Relaxed structures: LaAuO3

One point defect at a time was put into LaAuO3: O vacancy (4-fold site); La-on-Au antisite; Cu interstitial. The perfect cell has 30 atoms. Its lattice was held, and the atoms relaxed.

LaAuO3 (P21/m), relaxed in PBEsol:
{"group": "P2_1/m", "cell": {"a": 3.943, "b": 6.55, "c": 6.18, "beta": 104.67}, "sites": [["Au", "2a", 0, 0, 0], ["La", "2e", 0.2903, 0.75, 0.5906], ["O", "2e", 0.2905, 0.75, 0.9968], ["O", "4f", 0.1855, 0.0273, 0.3299]]}

A neutral O vacancy (4-fold site) in LaAuO3 (P21/m), 30-atom cell, relaxed in HSE06:
29
Lattice="-3.9732 -6.5874 0.2228 5.819 0 5.6766 -6.1006 0 6.345" pbc="T T T"
Au -0.084 -0.06 0.319
O -2.912 -5.012 0.396
O -4.149 -3.56 2.265
La -1.966 -4.866 2.572
La -0.018 -1.725 3.607
La -4.092 -1.607 3.734
O 1.866 -0.149 3.835
O 2.006 -3.163 3.99
O -1.945 -3.071 4.132
O -1.863 -0.131 4.051
O 4.609 -1.709 5.832
O 0.755 -1.664 5.919
O -1.032 -4.914 6.044
Au 1.844 -3.344 5.964
Au -2.131 -6.572 6.062
Au -2.131 -3.254 6.093
O -3.224 -1.596 6.054
Au -6.062 -6.549 6.27
O -4.938 -4.911 6.313
Au -6.115 -3.296 6.386
O -2.17 -6.39 8.027
O -2.251 -3.428 8.078
O -6.293 -6.377 8.234
O -6.179 -3.474 8.366
La -0.307 -4.853 8.465
La -4.173 -4.999 8.703
La -2.135 -1.586 9.683
O -0.16 -0.305 9.73
O -0.215 -3.13 10.088

A neutral O vacancy (4-fold site) in LaAuO3 (P21/m), 30-atom cell, relaxed in PBEsol:
29
Lattice="-3.9383 -6.5498 0.1989 5.8029 0 5.6928 -6.012 0 6.2896" pbc="T T T"
O -2.861 -4.997 0.343
Au -0.089 -0.06 0.326
O -4.085 -3.535 2.238
La -1.94 -4.841 2.536
La -0.005 -1.702 3.586
La -4.031 -1.598 3.718
O 1.875 -0.15 3.819
O 2.006 -3.135 3.966
O -1.846 -0.133 4.013
O -1.922 -3.053 4.095
Au 1.858 -3.325 5.946
O 0.737 -1.656 5.919
O 4.568 -1.695 5.886
Au -2.081 -6.538 6.025
O -0.949 -4.889 5.989
Au -2.076 -3.237 6.065
O -3.201 -1.586 6.055
Au -5.97 -6.513 6.215
O -4.815 -4.882 6.229
Au -6.02 -3.276 6.328
O -2.109 -6.361 7.998
O -2.175 -3.408 8.057
O -6.168 -6.348 8.19
O -6.067 -3.457 8.311
La -0.243 -4.834 8.413
La -4.081 -4.97 8.646
La -2.064 -1.576 9.663
O -0.105 -0.285 9.746
O -0.151 -3.111 10.039

A neutral O vacancy (4-fold site) in LaAuO3 (P21/m), 30-atom cell, relaxed in r2SCAN:
29
Lattice="-3.9651 -6.5954 0.2048 5.8357 0 5.7275 -6.0597 0 6.3419" pbc="T T T"
Au -0.082 -0.06 0.333
O -2.885 -5.025 0.351
O -4.12 -3.559 2.253
La -1.956 -4.874 2.559
La -0.01 -1.718 3.612
La -4.065 -1.609 3.744
O 1.875 -0.147 3.851
O 2.019 -3.159 4.003
O -1.94 -3.075 4.132
O -1.857 -0.133 4.05
O 4.609 -1.708 5.919
O -0.976 -4.922 6.035
Au 1.867 -3.346 5.989
O 0.747 -1.666 5.96
Au -2.103 -6.582 6.071
Au -2.099 -3.259 6.109
O -3.219 -1.598 6.096
Au -6.019 -6.559 6.267
O -4.866 -4.919 6.286
Au -6.068 -3.301 6.383
O -2.126 -6.406 8.05
O -2.2 -3.43 8.107
O -6.227 -6.393 8.246
O -6.115 -3.482 8.374
La -0.255 -4.865 8.481
La -4.118 -5.006 8.716
La -2.091 -1.587 9.729
O -0.117 -0.289 9.809
O -0.169 -3.136 10.122

A neutral La-on-Au antisite in LaAuO3 (P21/m), 30-atom cell, relaxed in HSE06:
30
Lattice="-3.9732 -6.5874 0.2228 5.819 0 5.6766 -6.1006 0 6.345" pbc="T T T"
O -0.336 -3.487 1.934
O -4.178 -6.486 2.21
O -4.096 -3.511 2.424
La -2.116 -5.009 2.714
La -0.089 -1.677 3.549
La -4.071 -1.649 3.884
O 2.02 -0.206 3.962
O -1.958 -3.093 4.184
O -2.037 -0.181 4.162
O 4.48 -1.7 5.636
Au 5.742 -0.081 5.694
O 0.588 -1.477 5.88
La 2.36 -2.973 5.971
Au -2.181 -6.495 6.135
O -0.934 -4.916 6.117
Au -2.069 -3.287 6.141
O -3.213 -1.652 6.22
Au -6.115 -6.556 6.346
O -5.028 -4.881 6.294
Au -6.221 -3.301 6.325
O -8.907 -5.176 6.653
O -2.291 -6.42 8.117
O -2.223 -3.534 8.089
O -6.24 -6.34 8.311
La -0.207 -4.946 8.535
La -4.215 -4.921 8.681
La -2.177 -1.621 9.44
O -0.233 -3.077 10.048
O -4.16 -3.078 10.076
O -0.208 -0.179 10.054

A neutral La-on-Au antisite in LaAuO3 (P21/m), 30-atom cell, relaxed in PBEsol:
30
Lattice="-3.9383 -6.5498 0.1989 5.8029 0 5.6928 -6.012 0 6.2896" pbc="T T T"
O -0.297 -3.465 1.944
O -4.115 -6.445 2.189
O -4.052 -3.497 2.399
La -2.084 -4.976 2.685
La -0.066 -1.665 3.548
La -4.021 -1.643 3.863
O 2.025 -0.211 3.951
O -1.933 -3.075 4.146
O -2.001 -0.19 4.124
O 4.454 -1.675 5.668
Au 5.732 -0.076 5.707
O 0.581 -1.474 5.885
La 2.37 -2.953 5.968
Au -2.126 -6.459 6.105
O -0.851 -4.892 6.065
Au -2.018 -3.272 6.109
O -4.91 -4.855 6.209
O -3.189 -1.646 6.219
Au -6.028 -6.52 6.289
Au -6.126 -3.279 6.269
O -8.758 -5.137 6.56
O -2.216 -6.395 8.094
O -2.152 -3.524 8.062
O -6.138 -6.294 8.257
La -0.159 -4.926 8.502
La -4.13 -4.887 8.618
La -2.107 -1.611 9.398
O -4.069 -3.059 10.023
O -0.19 -3.059 10
O -0.156 -0.169 10.006

A neutral La-on-Au antisite in LaAuO3 (P21/m), 30-atom cell, relaxed in r2SCAN:
30
Lattice="-3.9651 -6.5954 0.2048 5.8357 0 5.7275 -6.0597 0 6.3419" pbc="T T T"
O -0.313 -3.486 1.946
O -4.148 -6.494 2.203
O -4.08 -3.518 2.419
La -2.098 -5.013 2.715
La -0.074 -1.677 3.568
La -4.053 -1.654 3.898
O 2.033 -0.212 3.983
O -1.947 -3.097 4.188
O -2.019 -0.188 4.166
O 4.482 -1.689 5.695
Au 5.765 -0.076 5.742
O 0.582 -1.475 5.927
La 2.371 -2.979 6.009
Au -2.149 -6.502 6.15
O -0.871 -4.924 6.111
Au -2.033 -3.293 6.157
Au -6.075 -6.564 6.344
O -4.963 -4.885 6.261
Au -6.177 -3.3 6.319
O -3.203 -1.657 6.269
O -8.825 -5.182 6.621
O -2.237 -6.441 8.146
O -2.172 -3.549 8.116
O -6.187 -6.339 8.319
La -0.168 -4.961 8.569
La -4.165 -4.922 8.685
La -2.132 -1.622 9.462
O -4.109 -3.086 10.1
O -0.201 -3.081 10.079
O -0.167 -0.168 10.086

A neutral Cu interstitial in LaAuO3 (P21/m), 30-atom cell, spin-polarized, relaxed in HSE06:
31
Lattice="-3.9732 -6.5874 0.2228 5.819 0 5.6766 -6.1006 0 6.345" pbc="T T T"
O -1.029 -1.607 0.146
Au -3.878 -6.549 0.3
O -4.031 -3.458 2.249
O -4.052 -6.336 2.265
La -2.037 -4.871 2.667
La 0.01 -1.61 3.517
La -3.989 -1.571 3.777
O 2.077 -0.166 3.803
O 2.04 -3.107 3.982
O -2.015 -0.091 4.081
O -1.94 -3.007 4.15
O -5.922 -3.063 4.416
Au 1.908 -3.334 5.949
O 0.711 -1.767 5.915
Au -2.02 -6.478 6.08
O -0.826 -4.68 6.106
Au -2.077 -3.163 6.13
O -3.286 -1.55 6.106
Au -6.109 -6.505 6.261
O -4.925 -4.906 6.293
Au -6.026 -3.265 6.387
O -8.82 -4.928 6.621
Cu -0.367 -1.168 7.304
O -1.835 -0.055 8.018
O -2.255 -6.329 8.135
O -2.224 -3.358 8.115
O -6.163 -3.518 8.362
La -0.195 -4.858 8.459
La -4.075 -4.873 8.74
La -2.149 -1.633 9.839
O -0.087 -0.117 10.129

A neutral Cu interstitial in LaAuO3 (P21/m), 30-atom cell, spin-polarized, relaxed in PBEsol:
31
Lattice="-3.9383 -6.5498 0.1989 5.8029 0 5.6928 -6.012 0 6.2896" pbc="T T T"
O -1.068 -1.601 0.181
O -3.98 -6.313 2.241
O -3.946 -3.459 2.245
La -1.982 -4.858 2.625
La 0.024 -1.599 3.527
La -3.943 -1.564 3.723
O 2.061 -0.156 3.834
O 2.021 -3.082 3.965
O -1.966 -0.09 4.033
O -1.904 -2.99 4.108
O -5.854 -3.048 4.353
Au 1.948 -3.328 5.947
O -0.767 -4.667 6.039
O 0.772 -1.703 5.974
Au -1.972 -6.422 6.063
Au -2.03 -3.134 6.094
O -3.285 -1.54 6.078
Au -6.045 -6.458 6.195
O -4.809 -4.878 6.219
Au -5.938 -3.245 6.334
O -8.641 -4.933 6.501
Au -9.85 -6.526 6.557
Cu -0.396 -1.182 7.282
O -1.808 -0.056 7.996
O -2.148 -6.266 8.099
O -2.152 -3.328 8.09
O -6.049 -3.492 8.314
La -0.124 -4.822 8.413
La -3.989 -4.843 8.674
La -2.08 -1.635 9.829
O -0.045 -0.122 10.07

A neutral Cu interstitial in LaAuO3 (P21/m), 30-atom cell, spin-polarized, relaxed in r2SCAN:
31
Lattice="-3.9651 -6.5954 0.2048 5.8357 0 5.7275 -6.0597 0 6.3419" pbc="T T T"
O -1.05 -1.61 0.18
O -3.984 -3.474 2.25
O -4.015 -6.349 2.259
La -1.999 -4.89 2.66
La 0.022 -1.611 3.542
La -3.973 -1.573 3.758
O 2.079 -0.166 3.845
O 2.039 -3.112 4.005
O -1.925 -3.011 4.149
O -1.989 -0.088 4.078
O -5.895 -3.071 4.401
Au 1.945 -3.345 5.988
O 0.734 -1.758 5.993
Au -1.984 -6.481 6.103
O -0.779 -4.68 6.093
Au -2.054 -3.157 6.142
O -3.303 -1.547 6.126
Au -6.089 -6.506 6.251
O -4.858 -4.915 6.271
Au -5.979 -3.27 6.386
Au -9.923 -6.561 6.621
O -8.73 -4.945 6.57
Cu -0.39 -1.181 7.32
O -1.809 -0.062 8.047
O -2.18 -3.349 8.144
O -2.18 -6.319 8.158
O -6.098 -3.52 8.374
La -0.142 -4.86 8.478
La -4.021 -4.877 8.747
La -2.102 -1.643 9.898
O -0.052 -0.118 10.159
